Relaxed structures: Hf2ZrS2Se4

The amount of Cl in Hf2ZrS2Se4 was varied, by putting it in place of one S atom (next to 3 Hf) in cells of 36 and 18 atoms. In each cell the atoms and the lattice relaxed.

Cl substituting for S (next to 3 Hf) in Hf2ZrS2Se4 (P3m1), 12.5% Cl, spin-polarized, relaxed in r2SCAN+D3(BJ) (VASP):
{"group": "P3m1", "cell": {"a": 7.42, "c": 18.279}, "sites": [["Cl", "1a", 0, 0, 0.5785], ["Hf", "1c", "2/3", "1/3", 0.0001], ["Hf", "1c", "2/3", "1/3", 0.658], ["Hf", "3d", 0.1666, 0.3332, 0], ["Hf", "3d", 0.1729, 0.3458, 0.66], ["S", "1b", "1/3", "2/3", 0.4186], ["S", "3d", 0.002, 0.501, 0.5827], ["S", "3d", 0.3335, 0.1667, 0.4188], ["Se", "1a", 0, 0, 0.2532], ["Se", "1a", 0, 0, 0.9141], ["Se", "1b", "1/3", "2/3", 0.0857], ["Se", "1b", "1/3", "2/3", 0.7488], ["Se", "3d", 0.3298, 0.1649, 0.7438], ["Se", "3d", 0.3333, 0.1667, 0.0857], ["Se", "3d", 0.5, 0.0001, 0.2532], ["Se", "3d", 0.5001, 0.0002, 0.9141], ["Zr", "1c", "2/3", "1/3", 0.3419], ["Zr", "3d", 0.1667, 0.3335, 0.342]]}

Cl substituting for S (next to 3 Hf) in Hf2ZrS2Se4 (P3m1), 12.5% Cl, spin-polarized, relaxed in PBE+D3(BJ) (VASP):
{"group": "P3m1", "cell": {"a": 7.355, "c": 17.94}, "sites": [["Cl", "1a", 0, 0, 0.5762], ["Hf", "1c", "2/3", "1/3", 0.0004], ["Hf", "1c", "2/3", "1/3", 0.6581], ["Hf", "3d", 0.1666, 0.3332, 0.0003], ["Hf", "3d", 0.1724, 0.3448, 0.6603], ["S", "1b", "1/3", "2/3", 0.4206], ["S", "3d", 0.002, 0.501, 0.5801], ["S", "3d", 0.334, 0.167, 0.4206], ["Se", "1a", 0, 0, 0.2496], ["Se", "1a", 0, 0, 0.911], ["Se", "1b", "1/3", "2/3", 0.0893], ["Se", "1b", "1/3", "2/3", 0.7522], ["Se", "3d", 0.0003, 0.5001, 0.2495], ["Se", "3d", 0.3302, 0.1651, 0.7477], ["Se", "3d", 0.3333, 0.1667, 0.0894], ["Se", "3d", 0.5001, 0.0003, 0.9109], ["Zr", "1c", "2/3", "1/3", 0.3412], ["Zr", "3d", 0.1667, 0.3334, 0.3417]]}
